Relaxed structures: ZrNiGe

Films of ZrNiGe were cut with (001) or (100) faces. Each has the bulk's composition, and bare surfaces. Indices refer to the conventional cell of the ordered crystal (P4/nmm). The in-plane lattice was held at the bulk's, and all atoms relaxed.

ZrNiGe (P4/nmm), relaxed in r2SCAN+rVV10:
{"group": "P4/nmm", "origin": 2, "cell": {"a": 3.827, "c": 6.408}, "sites": [["Ge", "2c", 0.25, 0.25, 0.2366], ["Ni", "2a", 0.25, 0.75, 0], ["Zr", "2c", 0.25, 0.25, 0.6764]]}

The (001) surface of ZrNiGe (P4/nmm), 12.8 Å film, relaxed in r2SCAN:
12
Lattice="3.8402 0 0 0 3.8402 0 0 0 23.544" pbc="T T F"
Zr 0 1.92 6.708
Ge 1.92 0 6.964
Ni 0 0 8.559
Ni 1.92 1.92 8.559
Ge 0 1.92 10.098
Zr 1.92 0 10.627
Zr 0 1.92 12.917
Ge 1.92 0 13.446
Ni 0 0 14.985
Ni 1.92 1.92 14.985
Ge 0 1.92 16.58
Zr 1.92 0 16.836

The (001) surface of ZrNiGe (P4/nmm), 12.8 Å film, relaxed in PBEsol:
12
Lattice="3.8092 0 0 0 3.8092 0 0 0 23.544" pbc="T T F"
Zr 0 1.905 6.717
Ge 1.905 0 6.979
Ni 0 0 8.574
Ni 1.905 1.905 8.574
Ge 0 1.905 10.11
Zr 1.905 0 10.647
Zr 0 1.905 12.897
Ge 1.905 0 13.434
Ni 0 0 14.97
Ni 1.905 1.905 14.97
Ge 0 1.905 16.565
Zr 1.905 0 16.827

The (001) surface of ZrNiGe (P4/nmm), 12.8 Å film, relaxed in r2SCAN+rVV10:
12
Lattice="3.827 0 0 0 3.827 0 0 0 23.544" pbc="T T F"
Zr 0 1.913 6.707
Ge 1.913 0 6.976
Ni 0 0 8.565
Ni 1.913 1.913 8.565
Ge 0 1.913 10.1
Zr 1.913 0 10.635
Zr 0 1.913 12.909
Ge 1.913 0 13.444
Ni 0 0 14.979
Ni 1.913 1.913 14.979
Ge 0 1.913 16.568
Zr 1.913 0 16.837

The (100) surface of ZrNiGe (P4/nmm), 13.3 Å film, relaxed in r2SCAN:
21
Lattice="3.8402 0 0 0 6.4212 0 0 0 24.4283" pbc="T T F"
Ge 1.92 5.01 6.305
Zr 1.92 1.967 6.517
Ni 0 0.016 6.645
Zr 0 4.355 8.342
Ge 0 1.548 8.41
Ni 1.92 6.415 8.377
Zr 1.92 2.079 10.309
Ge 1.92 4.897 10.286
Ni 0 6.41 10.294
Ge 0 1.489 12.214
Zr 0 4.33 12.214
Ni 1.92 6.404 12.214
Zr 1.92 2.079 14.119
Ge 1.92 4.897 14.142
Ni 0 6.41 14.134
Ge 0 1.548 16.019
Zr 0 4.355 16.086
Ni 1.92 6.415 16.051
Ni 0 0.016 17.783
Zr 1.92 1.967 17.912
Ge 1.92 5.01 18.123

The (100) surface of ZrNiGe (P4/nmm), 13.3 Å film, relaxed in PBEsol:
21
Lattice="3.8092 0 0 0 6.3914 0 0 0 24.4283" pbc="T T F"
Ge 1.905 4.982 6.345
Zr 1.905 1.99 6.573
Ni 0 0.017 6.683
Ge 0 1.539 8.448
Zr 0 4.32 8.367
Ni 1.905 6.381 8.408
Zr 1.905 2.082 10.326
Ge 1.905 4.868 10.299
Ni 0 6.376 10.312
Ge 0 1.483 12.214
Zr 0 4.293 12.214
Ni 1.905 6.37 12.214
Zr 1.905 2.082 14.102
Ge 1.905 4.868 14.13
Ni 0 6.376 14.116
Ge 0 1.539 15.981
Ni 1.905 6.381 16.02
Zr 0 4.32 16.062
Ni 0 0.017 17.746
Zr 1.905 1.99 17.856
Ge 1.905 4.982 18.083

The (100) surface of ZrNiGe (P4/nmm), 13.3 Å film, relaxed in r2SCAN+rVV10:
21
Lattice="3.827 0 0 0 6.4082 0 0 0 24.4283" pbc="T T F"
Ge 1.913 5 6.321
Zr 1.913 1.968 6.528
Ni 0 0.016 6.661
Ge 0 1.544 8.422
Zr 0 4.342 8.354
Ni 1.913 6.401 8.391
Zr 1.913 2.079 10.315
Ge 1.913 4.888 10.293
Ni 0 6.396 10.301
Ge 0 1.485 12.214
Zr 0 4.316 12.214
Ni 1.913 6.391 12.214
Zr 1.913 2.079 14.113
Ge 1.913 4.888 14.136
Ni 0 6.396 14.128
Ge 0 1.544 16.006
Ni 1.913 6.401 16.037
Zr 0 4.342 16.074
Ni 0 0.016 17.768
Zr 1.913 1.968 17.9
Ge 1.913 5 18.108
